Relaxed structures: Ta2Nb4MoC7

The amount of B in Ta2Nb4MoC7 was varied, by putting it in place of one C atom (site 2 of 4) in cells of 42 and 14 atoms. In each cell the atoms and the lattice relaxed.

Ta2Nb4MoC7 (R-3m), relaxed in HSE06:
{"group": "R-3m", "cell": {"a": 3.137, "c": 53.686}, "sites": [["C", "3b", 0, 0, 0.5], ["C", "6c", 0, 0, 0.0708], ["C", "6c", 0, 0, 0.2149], ["C", "6c", 0, 0, 0.3562], ["Mo", "3a", 0, 0, 0], ["Nb", "6c", 0, 0, 0.1428], ["Nb", "6c", 0, 0, 0.2868], ["Ta", "6c", 0, 0, 0.428]]}

B substituting for C (site 2 of 4) in Ta2Nb4MoC7 (R-3m), 4.76% B, relaxed in r2SCAN:
{"group": "C2/m", "cell": {"a": 5.467, "b": 9.48, "c": 18.118, "beta": 95.75}, "sites": [["B", "2c", 0, 0, 0.5], ["C", "4h", 0, 0.3333, 0.5], ["C", "4i", 0.0706, 0.5, 0.2126], ["C", "4i", 0.1441, 0, 0.9311], ["C", "4i", 0.2161, 0.5, 0.6458], ["C", "8j", 0.0708, 0.1667, 0.2126], ["C", "8j", 0.1435, 0.3331, 0.9314], ["C", "8j", 0.215, 0.1663, 0.6458], ["Mo", "2b", 0, 0.5, 0], ["Mo", "4g", 0, 0.165, 0], ["Nb", "4i", 0.1407, 0.5, 0.4278], ["Nb", "4i", 0.2137, 0, 0.14], ["Nb", "8j", 0.1437, 0.1676, 0.4277], ["Nb", "8j", 0.2134, 0.333, 0.1401], ["Ta", "4i", 0.0724, 0, 0.7168], ["Ta", "8j", 0.0724, 0.3334, 0.7162]]}

B substituting for C (site 2 of 4) in Ta2Nb4MoC7 (R-3m), 4.76% B, relaxed in PBEsol:
{"group": "C2/m", "cell": {"a": 5.432, "b": 9.422, "c": 17.995, "beta": 95.75}, "sites": [["B", "2c", 0, 0, 0.5], ["C", "4h", 0, 0.3333, 0.5], ["C", "4i", 0.0705, 0.5, 0.2122], ["C", "4i", 0.1441, 0, 0.9316], ["C", "4i", 0.2165, 0.5, 0.6455], ["C", "8j", 0.0706, 0.1667, 0.2122], ["C", "8j", 0.1437, 0.3332, 0.9317], ["C", "8j", 0.2147, 0.1661, 0.6455], ["Mo", "2b", 0, 0.5, 0], ["Mo", "4g", 0, 0.1659, 0], ["Nb", "4i", 0.1387, 0.5, 0.4274], ["Nb", "4i", 0.2133, 0, 0.1399], ["Nb", "8j", 0.1444, 0.1685, 0.4275], ["Nb", "8j", 0.2133, 0.3332, 0.14], ["Ta", "4i", 0.0723, 0, 0.7166], ["Ta", "8j", 0.0724, 0.3334, 0.7164]]}

B substituting for C (site 2 of 4) in Ta2Nb4MoC7 (R-3m), 14.3% B, relaxed in r2SCAN:
14
Lattice="1.5821 2.7402 0 -1.5821 2.7402 0 0 -1.8268 18.1025" pbc="T T T"
Mo 0 0 0
C 0 1.827 1.235
Nb 0 3.654 2.526
C 0 0 3.832
Ta 0 1.827 5.109
C 0 3.654 6.383
Nb 0 0 7.707
B 0 1.827 9.051
Nb 0 3.654 10.395
C 0 0 11.719
Ta 0 1.827 12.994
C 0 3.654 14.27
Nb 0 0 15.576
C 0 1.827 16.868

B substituting for C (site 2 of 4) in Ta2Nb4MoC7 (R-3m), 14.3% B, relaxed in PBEsol:
14
Lattice="1.572 2.7229 0 -1.572 2.7229 0 0 -1.8152 17.9811" pbc="T T T"
Mo 0 0 0
C 0 1.815 1.221
Nb 0 3.63 2.508
C 0 0 3.8
Ta 0 1.815 5.072
C 0 3.63 6.348
Nb 0 0 7.644
B 0 1.815 8.991
Nb 0 3.63 10.337
C 0 0 11.633
Ta 0 1.815 12.909
C 0 3.63 14.181
Nb 0 0 15.473
C 0 1.815 16.76

B substituting for C (site 2 of 4) in Ta2Nb4MoC7 (R-3m), 14.3% B, relaxed in HSE06:
14
Lattice="1.5747 2.7275 0 -1.5747 2.7275 0 0 -1.8183 17.9741" pbc="T T T"
Mo 0 0 0
C 0 1.818 1.223
Nb 0 3.637 2.49
C 0 0 3.789
Ta 0 1.818 5.068
C 0 3.637 6.343
Nb 0 0 7.645
B 0 1.818 8.987
Nb 0 3.637 10.329
C 0 0 11.631
Ta 0 1.818 12.906
C 0 3.637 14.185
Nb 0 0 15.485
C 0 1.818 16.751
